Relaxed structures: Ga2Al4As5Sb

In Ga2Al4As5Sb, one Al atom in 16 (next to 4 As) was replaced by Be, Ge or Cd. All runs used one cell of 48 atoms, in which the atoms and the lattice relaxed.

Ga2Al4As5Sb (R3), relaxed in r2SCAN:
{"group": "R3", "cell": {"a": 7.03, "c": 20.059}, "sites": [["Al", "3a", 0, 0, 0.4979], ["Al", "9b", 0.0035, 0.6494, 0.3352], ["As", "3a", 0, 0, 0.6222], ["As", "3a", 0, 0, 0.9599], ["As", "9b", 0.001, 0.6713, 0.7916], ["Ga", "3a", 0, 0, 0.1629], ["Ga", "3a", 0, 0, 0.8361], ["Sb", "3a", 0, 0, 0.2927]]}

Ga2Al4As5Sb (R3), relaxed in PBEsol:
{"group": "R3", "cell": {"a": 7.019, "c": 20.017}, "sites": [["Al", "3a", 0, 0, 0.4972], ["Al", "9b", 0.004, 0.6491, 0.3352], ["As", "3a", 0, 0, 0.6216], ["As", "3a", 0, 0, 0.96], ["As", "9b", 0.0016, 0.6721, 0.7918], ["Ga", "3a", 0, 0, 0.163], ["Ga", "3a", 0, 0, 0.8364], ["Sb", "3a", 0, 0, 0.293]]}

Ga2Al4As5Sb (R3), relaxed in r2SCAN+D3(BJ)-ATM:
{"group": "R3", "cell": {"a": 7.002, "c": 19.986}, "sites": [["Al", "3a", 0, 0, 0.4978], ["Al", "9b", 0.0036, 0.6493, 0.3352], ["As", "3a", 0, 0, 0.6221], ["As", "3a", 0, 0, 0.9599], ["As", "9b", 0.001, 0.6714, 0.7916], ["Ga", "3a", 0, 0, 0.1629], ["Ga", "3a", 0, 0, 0.8362], ["Sb", "3a", 0, 0, 0.2927]]}

Ga2Al4As5Sb (R3), relaxed in HSE06:
{"group": "R3", "cell": {"a": 7.039, "c": 20.065}, "sites": [["Al", "3a", 0, 0, 0.5023], ["Al", "9b", 0.0204, 0.6835, 0.9982], ["As", "3a", 0, 0, 0.0399], ["As", "3a", 0, 0, 0.3778], ["As", "9b", 0.0044, 0.6674, 0.875], ["Ga", "3a", 0, 0, 0.1639], ["Ga", "3a", 0, 0, 0.8372], ["Sb", "3a", 0, 0, 0.7072]]}

Be substituting for Al (next to 4 As) in Ga2Al4As5Sb (R3), 1 in 16, relaxed in r2SCAN:
{"group": "R3", "cell": {"a": 14.001, "c": 20.004}, "sites": [["Al", "9b", 0.0011, 0.6768, 0.6647], ["Al", "9b", 0.0014, 0.1763, 0.6622], ["Al", "9b", 0.0088, 0.1617, 0.3322], ["Al", "9b", 0.1667, 0.3335, 0.8355], ["Al", "9b", 0.1689, 0.0105, 0.998], ["As", "3a", 0, 0, 0.0402], ["As", "3a", 0, 0, 0.3842], ["As", "9b", 0.0001, 0.4993, 0.0403], ["As", "9b", 0.0008, 0.6648, 0.2081], ["As", "9b", 0.001, 0.5003, 0.3775], ["As", "9b", 0.0014, 0.1658, 0.2087], ["As", "9b", 0.0017, 0.1585, 0.5396], ["As", "9b", 0.1667, 0.4968, 0.5416], ["Be", "3a", 0, 0, 0.5009], ["Ga", "3a", 0, 0, 0.164], ["Ga", "3a", 0, 0, 0.8374], ["Ga", "9b", 0.0046, 0.5008, 0.1646], ["Ga", "9b", 0.1675, 0.3377, 0.1716], ["Sb", "3a", 0, 0, 0.7077], ["Sb", "9b", 0.1667, 0.334, 0.0413]]}

Be substituting for Al (next to 4 As) in Ga2Al4As5Sb (R3), 1 in 16, relaxed in PBEsol:
{"group": "R3", "cell": {"a": 13.972, "c": 19.958}, "sites": [["Al", "9b", 0.0013, 0.6771, 0.6647], ["Al", "9b", 0.0016, 0.1764, 0.6618], ["Al", "9b", 0.009, 0.1612, 0.3322], ["Al", "9b", 0.1667, 0.3335, 0.8362], ["Al", "9b", 0.1693, 0.0109, 0.9981], ["As", "3a", 0, 0, 0.0401], ["As", "3a", 0, 0, 0.3856], ["As", "9b", 0, 0.4991, 0.0402], ["As", "9b", 0.0012, 0.6646, 0.2079], ["As", "9b", 0.0013, 0.5004, 0.3782], ["As", "9b", 0.0018, 0.1573, 0.5392], ["As", "9b", 0.002, 0.1659, 0.2086], ["As", "9b", 0.167, 0.4965, 0.5415], ["Be", "3a", 0, 0, 0.5012], ["Ga", "3a", 0, 0, 0.1637], ["Ga", "3a", 0, 0, 0.8374], ["Ga", "9b", 0.005, 0.5008, 0.1643], ["Ga", "9b", 0.1676, 0.3381, 0.1716], ["Sb", "3a", 0, 0, 0.7076], ["Sb", "9b", 0.1667, 0.3341, 0.041]]}

Be substituting for Al (next to 4 As) in Ga2Al4As5Sb (R3), 1 in 16, relaxed in r2SCAN+D3(BJ)-ATM:
{"group": "R3", "cell": {"a": 13.946, "c": 19.93}, "sites": [["Al", "9b", 0.0011, 0.6769, 0.6646], ["Al", "9b", 0.0014, 0.1764, 0.6621], ["Al", "9b", 0.0089, 0.1616, 0.3322], ["Al", "9b", 0.1667, 0.3335, 0.8356], ["Al", "9b", 0.169, 0.0106, 0.998], ["As", "3a", 0, 0, 0.0402], ["As", "3a", 0, 0, 0.3845], ["As", "9b", 0, 0.4992, 0.0403], ["As", "9b", 0.0008, 0.6647, 0.2081], ["As", "9b", 0.0011, 0.5003, 0.3777], ["As", "9b", 0.0015, 0.1658, 0.2087], ["As", "9b", 0.0018, 0.1583, 0.5396], ["As", "9b", 0.1667, 0.4967, 0.5416], ["Be", "3a", 0, 0, 0.5009], ["Ga", "3a", 0, 0, 0.1639], ["Ga", "3a", 0, 0, 0.8375], ["Ga", "9b", 0.0047, 0.5008, 0.1645], ["Ga", "9b", 0.1675, 0.3378, 0.1717], ["Sb", "3a", 0, 0, 0.7077], ["Sb", "9b", 0.1667, 0.334, 0.0413]]}

Be substituting for Al (next to 4 As) in Ga2Al4As5Sb (R3), 1 in 16, relaxed in HSE06:
{"group": "R3", "cell": {"a": 14.012, "c": 20.026}, "sites": [["Al", "9b", 0.0012, 0.6767, 0.6646], ["Al", "9b", 0.0014, 0.176, 0.662], ["Al", "9b", 0.0087, 0.1615, 0.3322], ["Al", "9b", 0.1667, 0.8332, 0.8357], ["Al", "9b", 0.1691, 0.0103, 0.9979], ["As", "3a", 0, 0, 0.04], ["As", "3a", 0, 0, 0.3846], ["As", "9b", 0, 0.4992, 0.0401], ["As", "9b", 0.0007, 0.6647, 0.2082], ["As", "9b", 0.0011, 0.5003, 0.3777], ["As", "9b", 0.0013, 0.1658, 0.2088], ["As", "9b", 0.0018, 0.1579, 0.5396], ["As", "9b", 0.1666, 0.4967, 0.5417], ["Be", "3a", 0, 0, 0.501], ["Ga", "3a", 0, 0, 0.1639], ["Ga", "3a", 0, 0, 0.8375], ["Ga", "9b", 0.0048, 0.5008, 0.1644], ["Ga", "9b", 0.1675, 0.3379, 0.1717], ["Sb", "3a", 0, 0, 0.7078], ["Sb", "9b", 0.1667, 0.3341, 0.0413]]}

Ge substituting for Al (next to 4 As) in Ga2Al4As5Sb (R3), 1 in 16, spin-polarized, relaxed in r2SCAN:
{"group": "R3", "cell": {"a": 14.095, "c": 20.075}, "sites": [["Al", "9b", 0, 0.4998, 0.5022], ["Al", "9b", 0.0018, 0.6771, 0.665], ["Al", "9b", 0.0019, 0.178, 0.6656], ["Al", "9b", 0.0087, 0.166, 0.3312], ["Al", "9b", 0.1682, 0.0104, 0.998], ["As", "3a", 0, 0, 0.0399], ["As", "3a", 0, 0, 0.3752], ["As", "9b", 0.0001, 0.5004, 0.0403], ["As", "9b", 0.0001, 0.1645, 0.2082], ["As", "9b", 0.0003, 0.6649, 0.2085], ["As", "9b", 0.0017, 0.1741, 0.5425], ["As", "9b", 0.1667, 0.8329, 0.7113], ["As", "9b", 0.1673, 0.4985, 0.5415], ["Ga", "3a", 0, 0, 0.1641], ["Ga", "3a", 0, 0, 0.8368], ["Ga", "9b", 0.0019, 0.5016, 0.8368], ["Ga", "9b", 0.1669, 0.832, 0.4972], ["Ge", "3a", 0, 0, 0.503], ["Sb", "3a", 0, 0, 0.7064], ["Sb", "9b", 0.0002, 0.5001, 0.7072]]}

Ge substituting for Al (next to 4 As) in Ga2Al4As5Sb (R3), 1 in 16, spin-polarized, relaxed in PBEsol:
{"group": "R3", "cell": {"a": 14.07, "c": 20.035}, "sites": [["Al", "9b", 0.0001, 0.4996, 0.503], ["Al", "9b", 0.0022, 0.6776, 0.665], ["Al", "9b", 0.0022, 0.1782, 0.6656], ["Al", "9b", 0.0089, 0.1659, 0.3312], ["Al", "9b", 0.1686, 0.0108, 0.9979], ["As", "3a", 0, 0, 0.0398], ["As", "3a", 0, 0, 0.3763], ["As", "9b", 0.0003, 0.6646, 0.2084], ["As", "9b", 0.0007, 0.1646, 0.2081], ["As", "9b", 0.0017, 0.1735, 0.5423], ["As", "9b", 0.1663, 0.833, 0.3735], ["As", "9b", 0.1668, 0.833, 0.7119], ["As", "9b", 0.1675, 0.498, 0.5414], ["Ga", "3a", 0, 0, 0.1637], ["Ga", "3a", 0, 0, 0.8368], ["Ga", "9b", 0.0017, 0.5018, 0.8367], ["Ga", "9b", 0.1665, 0.832, 0.4968], ["Ge", "3a", 0, 0, 0.5035], ["Sb", "3a", 0, 0, 0.7064], ["Sb", "9b", 0.0002, 0.5001, 0.7068]]}

Ge substituting for Al (next to 4 As) in Ga2Al4As5Sb (R3), 1 in 16, spin-polarized, relaxed in r2SCAN+D3(BJ)-ATM:
{"group": "R3", "cell": {"a": 14.04, "c": 20.0}, "sites": [["Al", "9b", 0, 0.4998, 0.5024], ["Al", "9b", 0.0019, 0.6772, 0.6649], ["Al", "9b", 0.002, 0.1781, 0.6656], ["Al", "9b", 0.0088, 0.166, 0.3312], ["Al", "9b", 0.1683, 0.0105, 0.9979], ["As", "3a", 0, 0, 0.0399], ["As", "3a", 0, 0, 0.3754], ["As", "9b", 0.0001, 0.5004, 0.0403], ["As", "9b", 0.0001, 0.1644, 0.2082], ["As", "9b", 0.0003, 0.6648, 0.2085], ["As", "9b", 0.0017, 0.1741, 0.5425], ["As", "9b", 0.1668, 0.8329, 0.7114], ["As", "9b", 0.1673, 0.4984, 0.5415], ["Ga", "3a", 0, 0, 0.164], ["Ga", "3a", 0, 0, 0.8368], ["Ga", "9b", 0.0019, 0.5016, 0.8368], ["Ga", "9b", 0.1668, 0.832, 0.4971], ["Ge", "3a", 0, 0, 0.5032], ["Sb", "3a", 0, 0, 0.7063], ["Sb", "9b", 0.0002, 0.5001, 0.7071]]}

Ge substituting for Al (next to 4 As) in Ga2Al4As5Sb (R3), 1 in 16, spin-polarized, relaxed in HSE06:
{"group": "R3", "cell": {"a": 14.111, "c": 20.081}, "sites": [["Al", "9b", 0, 0.5, 0.5024], ["Al", "9b", 0.0018, 0.6768, 0.665], ["Al", "9b", 0.0019, 0.178, 0.6656], ["Al", "9b", 0.0085, 0.1658, 0.3312], ["Al", "9b", 0.1682, 0.0102, 0.998], ["As", "3a", 0, 0, 0.0399], ["As", "3a", 0, 0, 0.3752], ["As", "9b", 0.0002, 0.5004, 0.0402], ["As", "9b", 0.0004, 0.6649, 0.2085], ["As", "9b", 0.0017, 0.1745, 0.5426], ["As", "9b", 0.1646, 0.0002, 0.2082], ["As", "9b", 0.1667, 0.8328, 0.7113], ["As", "9b", 0.1673, 0.4989, 0.5415], ["Ga", "3a", 0, 0, 0.1641], ["Ga", "3a", 0, 0, 0.8367], ["Ga", "9b", 0.0019, 0.5013, 0.8369], ["Ga", "9b", 0.1671, 0.832, 0.4972], ["Ge", "3a", 0, 0, 0.5033], ["Sb", "3a", 0, 0, 0.7061], ["Sb", "9b", 0.0001, 0.5, 0.707]]}

Cd substituting for Al (next to 4 As) in Ga2Al4As5Sb (R3), 1 in 16, relaxed in r2SCAN:
{"group": "R3", "cell": {"a": 14.096, "c": 20.115}, "sites": [["Al", "9b", 0.0002, 0.5013, 0.502], ["Al", "9b", 0.0008, 0.6768, 0.665], ["Al", "9b", 0.0014, 0.1796, 0.6655], ["Al", "9b", 0.009, 0.1647, 0.3296], ["Al", "9b", 0.1678, 0.0097, 0.998], ["As", "3a", 0, 0, 0.0404], ["As", "3a", 0, 0, 0.3715], ["As", "9b", 0.0011, 0.6697, 0.5418], ["As", "9b", 0.0011, 0.5005, 0.0417], ["As", "9b", 0.0015, 0.1775, 0.5442], ["As", "9b", 0.1649, 0.0011, 0.207], ["As", "9b", 0.166, 0.0007, 0.8749], ["As", "9b", 0.1664, 0.8322, 0.7114], ["Cd", "3a", 0, 0, 0.5022], ["Ga", "3a", 0, 0, 0.1641], ["Ga", "3a", 0, 0, 0.8357], ["Ga", "9b", 0.0012, 0.4989, 0.8372], ["Ga", "9b", 0.1659, 0.3345, 0.4987], ["Sb", "3a", 0, 0, 0.7057], ["Sb", "9b", 0.1669, 0.3342, 0.0405]]}

Cd substituting for Al (next to 4 As) in Ga2Al4As5Sb (R3), 1 in 16, relaxed in PBEsol:
{"group": "R3", "cell": {"a": 14.069, "c": 20.069}, "sites": [["Al", "9b", 0.0003, 0.5013, 0.5027], ["Al", "9b", 0.001, 0.6771, 0.6649], ["Al", "9b", 0.0016, 0.1799, 0.6655], ["Al", "9b", 0.0093, 0.1645, 0.3295], ["Al", "9b", 0.168, 0.01, 0.998], ["As", "3a", 0, 0, 0.0404], ["As", "3a", 0, 0, 0.3729], ["As", "9b", 0.0012, 0.6702, 0.5416], ["As", "9b", 0.0012, 0.5005, 0.0418], ["As", "9b", 0.0015, 0.1767, 0.5439], ["As", "9b", 0.1645, 0.0006, 0.2068], ["As", "9b", 0.1661, 0.0012, 0.8747], ["As", "9b", 0.1664, 0.8321, 0.712], ["Cd", "3a", 0, 0, 0.5028], ["Ga", "3a", 0, 0, 0.1639], ["Ga", "3a", 0, 0, 0.8354], ["Ga", "9b", 0.001, 0.4989, 0.8369], ["Ga", "9b", 0.1658, 0.3343, 0.4986], ["Sb", "3a", 0, 0, 0.7054], ["Sb", "9b", 0.167, 0.3344, 0.0402]]}

Cd substituting for Al (next to 4 As) in Ga2Al4As5Sb (R3), 1 in 16, relaxed in r2SCAN+D3(BJ)-ATM:
{"group": "R3", "cell": {"a": 14.041, "c": 20.041}, "sites": [["Al", "9b", 0.0002, 0.5013, 0.5021], ["Al", "9b", 0.0009, 0.6769, 0.6649], ["Al", "9b", 0.0015, 0.1797, 0.6655], ["Al", "9b", 0.0091, 0.1647, 0.3295], ["Al", "9b", 0.1678, 0.0098, 0.998], ["As", "3a", 0, 0, 0.0404], ["As", "3a", 0, 0, 0.3717], ["As", "9b", 0.0011, 0.5005, 0.0417], ["As", "9b", 0.0012, 0.6698, 0.5418], ["As", "9b", 0.0015, 0.1776, 0.5442], ["As", "9b", 0.1648, 0.001, 0.2069], ["As", "9b", 0.166, 0.0007, 0.8749], ["As", "9b", 0.1664, 0.8321, 0.7116], ["Cd", "3a", 0, 0, 0.5023], ["Ga", "3a", 0, 0, 0.164], ["Ga", "3a", 0, 0, 0.8356], ["Ga", "9b", 0.0012, 0.499, 0.8371], ["Ga", "9b", 0.166, 0.3345, 0.4987], ["Sb", "3a", 0, 0, 0.7057], ["Sb", "9b", 0.1669, 0.3343, 0.0405]]}

Cd substituting for Al (next to 4 As) in Ga2Al4As5Sb (R3), 1 in 16, relaxed in HSE06:
{"group": "R3", "cell": {"a": 14.11, "c": 20.145}, "sites": [["Al", "9b", 0.0002, 0.5014, 0.5022], ["Al", "9b", 0.0009, 0.6765, 0.6649], ["Al", "9b", 0.0013, 0.1794, 0.6656], ["Al", "9b", 0.0088, 0.1646, 0.3294], ["Al", "9b", 0.168, 0.0096, 0.9979], ["As", "3a", 0, 0, 0.0402], ["As", "3a", 0, 0, 0.3717], ["As", "9b", 0.0012, 0.6697, 0.5419], ["As", "9b", 0.0014, 0.5006, 0.0415], ["As", "9b", 0.0015, 0.1775, 0.5445], ["As", "9b", 0.1649, 0.0012, 0.207], ["As", "9b", 0.1661, 0.0006, 0.8749], ["As", "9b", 0.1664, 0.8321, 0.7116], ["Cd", "3a", 0, 0, 0.5023], ["Ga", "3a", 0, 0, 0.1639], ["Ga", "3a", 0, 0, 0.8357], ["Ga", "9b", 0.0011, 0.4989, 0.8371], ["Ga", "9b", 0.1658, 0.3344, 0.4987], ["Sb", "3a", 0, 0, 0.7058], ["Sb", "9b", 0.1669, 0.3343, 0.0405]]}
